Relaxed structures: TiV3

Films of TiV3 were cut with (001), (010) or (110) faces. Each has the bulk's composition, and bare surfaces. Indices refer to the conventional cell of the ordered crystal (Cmcm). On the cubic axes of the simpler crystal in which Ti and V aren't told apart, (001) is of the type {110}, (010) is of the type {110} and (110) is of the type {211}. The in-plane lattice was held at the bulk's, and all atoms relaxed.

TiV3 (Cmcm), relaxed in PBEsol:
{"group": "Cmcm", "cell": {"a": 6.113, "b": 8.639, "c": 4.189}, "sites": [["Ti", "4c", 0, 0.118, 0.75], ["V", "4c", 0, 0.3723, 0.25], ["V", "8g", 0.2268, 0.3775, 0.75]]}

The (001) surface of TiV3 (Cmcm), 8.4 Å film, relaxed in r2SCAN:
16
Lattice="5.3442 -0.0154 0 -1.7677 5.0434 0 0 0 19.3261" pbc="T T F"
Ti 4.557 0.545 6.46
V 1.934 0.728 6.688
V 3.523 2.962 6.688
V 0.845 3.185 6.706
V 0.072 1.963 8.525
V 1.746 4.316 8.525
V 2.727 1.846 8.602
Ti -0.923 4.442 8.636
Ti 4.499 0.586 10.69
V 0.849 3.182 10.724
V 1.83 0.712 10.801
V 3.505 3.065 10.801
V 2.732 1.843 12.62
V 0.053 2.066 12.638
V 1.642 4.3 12.638
Ti -0.98 4.483 12.866

The (001) surface of TiV3 (Cmcm), 8.4 Å film, relaxed in PBEsol:
16
Lattice="5.2904 -0.0126 0 -1.7474 4.9935 0 0 0 19.3261" pbc="T T F"
Ti 4.487 0.559 6.478
V 1.883 0.708 6.701
V 3.492 2.97 6.701
V 0.848 3.147 6.717
V 0.067 1.941 8.537
V 1.731 4.281 8.537
V 2.694 1.834 8.607
Ti -0.907 4.396 8.648
Ti 4.45 0.585 10.678
V 0.849 3.147 10.719
V 1.812 0.7 10.789
V 3.476 3.04 10.789
V 2.695 1.834 12.61
V 0.051 2.011 12.625
V 1.66 4.273 12.625
Ti -0.944 4.422 12.848

The (010) surface of TiV3 (Cmcm), 8.6 Å film, relaxed in r2SCAN:
16
Lattice="4.2287 0 0 0 6.1702 0 0 0 19.4848" pbc="T T F"
Ti 3.172 3.085 6.53
V 3.172 0 6.674
V 1.057 1.358 6.68
V 1.057 4.812 6.68
V 3.172 1.437 8.584
Ti 1.057 3.085 8.595
V 3.172 4.734 8.584
V 1.057 0 8.74
V 3.172 3.085 10.744
Ti 3.172 0 10.89
V 1.057 1.648 10.9
V 1.057 4.522 10.9
V 3.172 1.727 12.805
V 1.057 3.085 12.811
V 3.172 4.443 12.805
Ti 1.057 0 12.955

The (010) surface of TiV3 (Cmcm), 8.6 Å film, relaxed in PBEsol:
16
Lattice="4.1897 0 0 0 6.1125 0 0 0 19.4848" pbc="T T F"
Ti 3.142 3.056 6.545
V 3.142 0 6.699
V 1.047 1.362 6.695
V 1.047 4.751 6.695
V 3.142 1.44 8.613
Ti 1.047 3.056 8.616
V 3.142 4.673 8.613
V 1.047 0 8.74
V 3.142 3.056 10.745
Ti 3.142 0 10.869
V 1.047 1.616 10.871
V 1.047 4.496 10.871
V 3.142 1.695 12.79
V 1.047 3.056 12.786
V 3.142 4.418 12.79
Ti 1.047 0 12.939

The (110) surface of TiV3 (Cmcm), 9.9 Å film, relaxed in r2SCAN:
16
Lattice="4.2287 0 0 0 5.3442 0 0 0 21.772" pbc="T T F"
Ti 1.057 1.004 6.503
V 1.057 3.726 6.941
V 3.172 5.31 7.788
V 3.172 2.614 7.873
V 1.057 1.859 8.876
V 1.057 4.506 9.021
Ti 3.172 0.954 10.256
V 3.172 3.667 10.317
Ti 1.057 2.552 11.516
V 1.057 5.183 11.455
V 3.172 4.344 12.751
V 3.172 1.647 12.896
V 1.057 0.892 13.899
V 1.057 3.54 13.984
V 3.172 5.124 14.831
Ti 3.172 2.502 15.269

The (110) surface of TiV3 (Cmcm), 9.9 Å film, relaxed in PBEsol:
16
Lattice="4.1897 0 0 0 5.2904 0 0 0 21.772" pbc="T T F"
Ti 1.047 0.995 6.559
V 1.047 3.684 6.946
V 3.142 5.266 7.827
V 3.142 2.609 7.892
V 1.047 1.841 8.907
V 1.047 4.458 9.033
Ti 3.142 0.935 10.266
V 3.142 3.614 10.315
Ti 1.047 2.536 11.506
V 1.047 5.147 11.457
V 3.142 4.303 12.739
V 3.142 1.63 12.865
V 1.047 0.862 13.88
V 1.047 3.495 13.945
V 3.142 5.077 14.826
Ti 3.142 2.476 15.213
